Orthorhombic RbCoHfF7 from first principles

The starting structure is that of RbCdZrF7 (Cmcm), with Cd replaced by Co, and Zr replaced by Hf.

Method
VASP relaxed the atoms and the lattice in PBE+U, with PBE PAW potentials (F, Co, Rb_sv, Hf_pv), a 520 eV cutoff, Gaussian smearing of 0.05 eV, U = 3.32 eV on Co d and 4×4×3 k-points along the computed cell's own vectors. r2SCAN was run once at that geometry, with no U, from the same starting spins. The spins are collinear and spin–orbit coupling is left out, so no moment has an orbital part. An atom's moment is the part within a sphere round it, so the atoms' moments needn't add up to the cell's. In a test, such moments on V to Ni lay typically 0.2 to 0.4 μB from measured ordered moments. In a test, a search of spin orders like the one below ended with antiparallel spins for three in four known antiferromagnets, and with parallel ones for seven in eight ferromagnets.

Computing times, on virtual CPUs of a shared Intel Xeon server
Method | k-points | Work | Runs | Total CPU time
PBE+U (VASP) | 4×4×3 | 1 cell of 20 atoms, relaxed | 4 | 90 min
r2SCAN (VASP) | 4×4×3 | 1 cell of 20 atoms, fixed geometry | 1 | 85 min
A total includes any relaxation, mostly from another method's geometry, and further runs for band edges, spin states, other properties or references, whose cells and meshes can differ.

The PBE+U formation energy is against the pure elements, each relaxed by the same method but with no U on Co. It includes the fitted corrections of Wang et al. (2021) that the Materials Project uses: −0.462 eV for each F and −1.638 eV for each Co. In a test on known compounds, such values lay typically 0.05 eV per atom from measured enthalpies, and over 0.18 in one case of ten. It doesn't show whether the crystal is stable against other compounds.

Structure
The crystal is orthorhombic, Cmcm (No. 63), with a = 6.558 Å, b = 10.946 Å, c = 8.277 Å. These and the sites are of the conventional cell, and the computed one has 20 atoms.

Element | Site | Position | Spin moment in PBE+U (μB) | Spin moment in r2SCAN (μB)
F | 8f | 0, 0.1960, 0.0066 | 0.02 | 0.02
F | 8g | 0.3064, 0.1427, 1/4 | 0.02 | 0.03
F | 8g | 0.1871, 0.3466, 1/4 | 0.03 | 0.03
F | 4c | 0, 0.0019, 1/4 | 0.02 | 0.03
Co | 4c | 0, 0.1918, 3/4 | 2.80 | 2.77
Rb | 4b | 0, 1/2, 0 | 0.00 | 0.00
Hf | 4c | 0, 0.1893, 1/4 | 0.02 | 0.02

Results
Property | Method and value
Net spin moment of the 20-atom cell | PBE+U gives 6.00 μB, r2SCAN gives 6.00 μB
Formation energy | PBE+U gives −3.442 eV/atom
Volume | PBE+U gives 14.85 Å³ per atom

In PBE+U the state given has parallel spins, and a gap at the computed k-points. Its spins started with sizes of 4 μB on Co. The crystal was first relaxed from a start with parallel spins, and one other pattern of signs was then tried at that geometry. The first state is the one given. The other had antiparallel spins that cancel, and lay within 1 meV per atom of Co of it, above or below. So small a difference leaves the true order open. The relaxation kept the symmetry of the atoms and their starting spins. Any distortions of under 0.02 Å were then averaged out.